Relaxed structures: AgGaO2

A uniaxial stress strained AgGaO2 along [1-100]. Positive strain is tensile. The atoms and the rest of the lattice relaxed, so that the only stress is the imposed one.

AgGaO2 (R-3m), relaxed in BEEF-vdW (VASP):
{"group": "R-3m", "cell": {"a": 3.049, "c": 18.93}, "sites": [["Ag", "3a", 0, 0, 0], ["Ga", "3b", 0, 0, 0.5], ["O", "6c", 0, 0, 0.1131]]}

AgGaO2 (R-3m), relaxed in BLYP+D3(BJ) (SIESTA):
{"group": "R-3m", "cell": {"a": 3.024, "c": 18.903}, "sites": [["Ag", "3a", 0, 0, 0], ["Ga", "3b", 0, 0, 0.5], ["O", "6c", 0, 0, 0.1124]]}

AgGaO2 (R-3m), -3% uniaxial strain along [1-100], relaxed in PBEsol (Quantum ESPRESSO):
{"group": "C2/m", "cell": {"a": 5.018, "b": 3.019, "c": 6.443, "beta": 105.54}, "sites": [["Ag", "2a", 0, 0, 0], ["Ga", "2d", 0, 0.5, 0.5], ["O", "4i", 0.1092, 0, 0.3359]]}

AgGaO2 (R-3m), -3% uniaxial strain along [1-100], relaxed in BEEF-vdW (VASP):
{"group": "C2/m", "cell": {"a": 5.123, "b": 3.084, "c": 6.574, "beta": 105.63}, "sites": [["Ag", "2a", 0, 0, 0], ["Ga", "2d", 0, 0.5, 0.5], ["O", "4i", 0.111, 0, 0.3384]]}

AgGaO2 (R-3m), -3% uniaxial strain along [1-100], relaxed in r2SCAN (VASP):
{"group": "C2/m", "cell": {"a": 5.026, "b": 3.024, "c": 6.465, "beta": 105.39}, "sites": [["Ag", "2a", 0, 0, 0], ["Ga", "2d", 0, 0.5, 0.5], ["O", "4i", 0.1102, 0, 0.337]]}

AgGaO2 (R-3m), -3% uniaxial strain along [1-100], relaxed in BLYP+D3(BJ) (SIESTA):
{"group": "C2/m", "cell": {"a": 5.081, "b": 3.059, "c": 6.58, "beta": 106.26}, "sites": [["Ag", "2a", 0, 0, 0], ["Ga", "2d", 0, 0.5, 0.5], ["O", "4i", 0.1063, 0, 0.3361]]}

AgGaO2 (R-3m), -1.5% uniaxial strain along [1-100], relaxed in PBEsol (Quantum ESPRESSO):
{"group": "C2/m", "cell": {"a": 5.095, "b": 3.002, "c": 6.431, "beta": 105.54}, "sites": [["Ag", "2a", 0, 0, 0], ["Ga", "2d", 0, 0.5, 0.5], ["O", "4i", 0.111, 0, 0.3365]]}

AgGaO2 (R-3m), -1.5% uniaxial strain along [1-100], relaxed in BEEF-vdW (VASP):
{"group": "C2/m", "cell": {"a": 5.203, "b": 3.066, "c": 6.562, "beta": 105.61}, "sites": [["Ag", "2a", 0, 0, 0], ["Ga", "2d", 0, 0.5, 0.5], ["O", "4i", 0.1123, 0, 0.3389]]}

AgGaO2 (R-3m), -1.5% uniaxial strain along [1-100], relaxed in r2SCAN (VASP):
{"group": "C2/m", "cell": {"a": 5.103, "b": 3.006, "c": 6.455, "beta": 105.45}, "sites": [["Ag", "2a", 0, 0, 0], ["Ga", "2d", 0, 0.5, 0.5], ["O", "4i", 0.1117, 0, 0.3375]]}

AgGaO2 (R-3m), -1.5% uniaxial strain along [1-100], relaxed in BLYP+D3(BJ) (SIESTA):
{"group": "C2/m", "cell": {"a": 5.159, "b": 3.041, "c": 6.553, "beta": 105.63}, "sites": [["Ag", "2a", 0, 0, 0], ["Ga", "2d", 0, 0.5, 0.5], ["O", "4i", 0.1104, 0, 0.3367]]}

AgGaO2 (R-3m), +1.5% uniaxial strain along [1-100], relaxed in PBEsol (Quantum ESPRESSO):
{"group": "C2/m", "cell": {"a": 5.25, "b": 2.973, "c": 6.41, "beta": 105.65}, "sites": [["Ag", "2a", 0, 0, 0], ["Ga", "2d", 0, 0.5, 0.5], ["O", "4i", 0.1131, 0, 0.3376]]}

AgGaO2 (R-3m), +1.5% uniaxial strain along [1-100], relaxed in BEEF-vdW (VASP):
{"group": "C2/m", "cell": {"a": 5.361, "b": 3.034, "c": 6.541, "beta": 105.6}, "sites": [["Ag", "2a", 0, 0, 0], ["Ga", "2d", 0, 0.5, 0.5], ["O", "4i", 0.1134, 0, 0.3399]]}

AgGaO2 (R-3m), +1.5% uniaxial strain along [1-100], relaxed in r2SCAN (VASP):
{"group": "C2/m", "cell": {"a": 5.259, "b": 2.977, "c": 6.438, "beta": 105.63}, "sites": [["Ag", "2a", 0, 0, 0], ["Ga", "2d", 0, 0.5, 0.5], ["O", "4i", 0.1133, 0, 0.3386]]}

AgGaO2 (R-3m), +1.5% uniaxial strain along [1-100], relaxed in BLYP+D3(BJ) (SIESTA):
{"group": "C2/m", "cell": {"a": 5.316, "b": 3.011, "c": 6.53, "beta": 105.56}, "sites": [["Ag", "2a", 0, 0, 0], ["Ga", "2d", 0, 0.5, 0.5], ["O", "4i", 0.1131, 0, 0.3378]]}

AgGaO2 (R-3m), +3% uniaxial strain along [1-100], relaxed in PBEsol (Quantum ESPRESSO):
{"group": "C2/m", "cell": {"a": 5.328, "b": 2.96, "c": 6.398, "beta": 105.69}, "sites": [["Ag", "2a", 0, 0, 0], ["Ga", "2d", 0, 0.5, 0.5], ["O", "4i", 0.1136, 0, 0.3381]]}

AgGaO2 (R-3m), +3% uniaxial strain along [1-100], relaxed in BEEF-vdW (VASP):
{"group": "C2/m", "cell": {"a": 5.44, "b": 3.021, "c": 6.532, "beta": 105.58}, "sites": [["Ag", "2a", 0, 0, 0], ["Ga", "2d", 0, 0.5, 0.5], ["O", "4i", 0.1132, 0, 0.3404]]}

AgGaO2 (R-3m), +3% uniaxial strain along [1-100], relaxed in r2SCAN (VASP):
{"group": "C2/m", "cell": {"a": 5.336, "b": 2.964, "c": 6.43, "beta": 105.75}, "sites": [["Ag", "2a", 0, 0, 0], ["Ga", "2d", 0, 0.5, 0.5], ["O", "4i", 0.1133, 0, 0.3391]]}

AgGaO2 (R-3m), +3% uniaxial strain along [1-100], relaxed in BLYP+D3(BJ) (SIESTA):
{"group": "C2/m", "cell": {"a": 5.395, "b": 2.999, "c": 6.507, "beta": 105.17}, "sites": [["Ag", "2a", 0, 0, 0], ["Ga", "2d", 0, 0.5, 0.5], ["O", "4i", 0.1151, 0, 0.3383]]}

AgGaO2 (R-3m), +3% uniaxial strain along [1-100], other dimensions held, relaxed in PBEsol (Quantum ESPRESSO):
{"group": "C2/m", "cell": {"a": 5.328, "b": 2.987, "c": 6.434, "beta": 106.02}, "sites": [["Ag", "2a", 0, 0, 0], ["Ga", "2d", 0, 0.5, 0.5], ["O", "4i", 0.1123, 0, 0.3385]]}

AgGaO2 (R-3m), +3% uniaxial strain along [1-100], other dimensions held, relaxed in BEEF-vdW (VASP):
{"group": "C2/m", "cell": {"a": 5.44, "b": 3.049, "c": 6.565, "beta": 106.03}, "sites": [["Ag", "2a", 0, 0, 0], ["Ga", "2d", 0, 0.5, 0.5], ["O", "4i", 0.112, 0, 0.3408]]}

AgGaO2 (R-3m), +3% uniaxial strain along [1-100], other dimensions held, relaxed in r2SCAN (VASP):
{"group": "C2/m", "cell": {"a": 5.336, "b": 2.991, "c": 6.461, "beta": 105.98}, "sites": [["Ag", "2a", 0, 0, 0], ["Ga", "2d", 0, 0.5, 0.5], ["O", "4i", 0.1124, 0, 0.3395]]}

AgGaO2 (R-3m), +3% uniaxial strain along [1-100], other dimensions held, relaxed in BLYP+D3(BJ) (SIESTA):
{"group": "C2/m", "cell": {"a": 5.394, "b": 3.024, "c": 6.553, "beta": 105.93}, "sites": [["Ag", "2a", 0, 0, 0], ["Ga", "2d", 0, 0.5, 0.5], ["O", "4i", 0.1124, 0, 0.3386]]}
